Relaxed structures: La3InN

One point defect at a time was put into La3InN: N vacancy; In vacancy; La vacancy. The perfect cell has 40 atoms. Its lattice was held, and the atoms relaxed.

A neutral N vacancy in La3InN (Pm-3m), 40-atom cell, relaxed in r2SCAN (VASP):
{"group": "Pm-3m", "cell": {"a": 10.276}, "sites": [["In", "8g", 0.25, 0.25, 0.25], ["La", "6e", 0, 0, 0.2618], ["La", "6f", 0.251, 0.5, 0.5], ["La", "12h", 0, 0.2529, 0.5], ["N", "1b", 0.5, 0.5, 0.5], ["N", "3c", 0, 0.5, 0.5], ["N", "3d", 0, 0, 0.5]]}

A neutral N vacancy in La3InN (Pm-3m), 40-atom cell, relaxed in PBEsol (VASP):
{"group": "Pm-3m", "cell": {"a": 10.127}, "sites": [["In", "8g", 0.2501, 0.2501, 0.2501], ["La", "6e", 0, 0, 0.2621], ["La", "6f", 0.2508, 0.5, 0.5], ["La", "12h", 0, 0.2528, 0.5], ["N", "1b", 0.5, 0.5, 0.5], ["N", "3c", 0, 0.5, 0.5], ["N", "3d", 0, 0, 0.5]]}

A neutral In vacancy in La3InN (Pm-3m), 40-atom cell, relaxed in r2SCAN (VASP):
{"group": "Pm-3m", "cell": {"a": 10.276}, "sites": [["In", "1b", 0.5, 0.5, 0.5], ["In", "3c", 0, 0.5, 0.5], ["In", "3d", 0, 0, 0.5], ["La", "12i", 0, 0.2549, 0.2549], ["La", "12j", 0.249, 0.249, 0.5], ["N", "8g", 0.2484, 0.2484, 0.2484]]}

A neutral In vacancy in La3InN (Pm-3m), 40-atom cell, relaxed in PBEsol (VASP):
{"group": "Pm-3m", "cell": {"a": 10.127}, "sites": [["In", "1b", 0.5, 0.5, 0.5], ["In", "3c", 0, 0.5, 0.5], ["In", "3d", 0, 0, 0.5], ["La", "12i", 0, 0.2546, 0.2546], ["La", "12j", 0.2492, 0.2492, 0.5], ["N", "8g", 0.2486, 0.2486, 0.2486]]}

A neutral La vacancy in La3InN (Pm-3m), 40-atom cell, relaxed in r2SCAN (VASP):
{"group": "P4/mmm", "cell": {"a": 10.276, "c": 10.276}, "sites": [["In", "4j", 0.2573, 0.2573, 0], ["In", "4k", 0.2483, 0.2483, 0.5], ["La", "1b", 0, 0, 0.5], ["La", "1c", 0.5, 0.5, 0], ["La", "1d", 0.5, 0.5, 0.5], ["La", "2e", 0, 0.5, 0.5], ["La", "2f", 0, 0.5, 0], ["La", "8s", 0, 0.2427, 0.2314], ["La", "8t", 0.2495, 0.5, 0.2518], ["N", "2g", 0, 0, 0.2657], ["N", "2h", 0.5, 0.5, 0.251], ["N", "4i", 0, 0.5, 0.2498]]}

A neutral La vacancy in La3InN (Pm-3m), 40-atom cell, relaxed in PBEsol (VASP):
{"group": "P4/mmm", "cell": {"a": 10.127, "c": 10.127}, "sites": [["In", "4j", 0.2578, 0.2578, 0], ["In", "4k", 0.2476, 0.2476, 0.5], ["La", "1b", 0, 0, 0.5], ["La", "1c", 0.5, 0.5, 0], ["La", "1d", 0.5, 0.5, 0.5], ["La", "2e", 0, 0.5, 0.5], ["La", "2f", 0, 0.5, 0], ["La", "8s", 0, 0.2436, 0.2313], ["La", "8t", 0.2497, 0.5, 0.2522], ["N", "2g", 0, 0, 0.2649], ["N", "2h", 0.5, 0.5, 0.2505], ["N", "4i", 0, 0.5, 0.2506]]}
